Relaxed structures: HfZrO4

Films of HfZrO4 with (010) faces were cut to different thicknesses. Each has the bulk's composition, and bare surfaces. Indices refer to the conventional cell of the ordered crystal (Pmmn). On the tetragonal axes of the simpler crystal in which Zr and Hf aren't told apart, (010) is of the type {100}. The in-plane lattice was held at the bulk's, and all atoms relaxed.

The (010) surface of HfZrO4 (Pmmn), 5.4 Å film, relaxed in PBEsol:
18
Lattice="10.3431 0 0 0 3.5755 0 0 0 16.5758" pbc="T T F"
O 2.824 0 6.4
O 8.003 0 6.395
O 0.107 0 6.562
O 5.283 0 6.555
Zr 3.877 1.788 6.661
Hf 9.053 1.788 6.674
Hf 1.217 0 8.288
Zr 6.39 0 8.288
O 2.514 1.788 8.288
O 5.104 1.788 8.288
O 7.718 1.788 8.288
O 10.284 1.788 8.288
Zr 3.877 1.788 9.915
Hf 9.053 1.788 9.902
O 0.107 0 10.014
O 5.283 0 10.021
O 2.824 0 10.176
O 8.003 0 10.181

The (010) surface of HfZrO4 (Pmmn), 7.2 Å film, relaxed in PBEsol:
24
Lattice="10.3431 0 0 0 3.5755 0 0 0 18.3638" pbc="T T F"
O 7.391 0 6.348
O 2.202 0 6.36
O 4.623 0 6.396
O 9.791 0 6.422
Zr 3.347 1.788 6.764
Hf 8.528 1.788 6.777
Hf 0.817 0 7.873
Zr 5.986 0 7.856
O 1.919 1.788 8.162
O 7.109 1.788 8.159
O 4.621 1.788 8.325
O 9.793 1.788 8.336
O 0.55 0 10.028
O 5.722 0 10.039
O 3.234 0 10.205
O 8.424 0 10.202
Zr 4.357 1.788 10.508
Hf 9.526 1.788 10.491
Hf 1.815 0 11.587
Zr 6.996 0 11.599
O 0.552 1.788 11.941
O 2.952 1.788 12.016
O 5.72 1.788 11.968
O 8.141 1.788 12.004
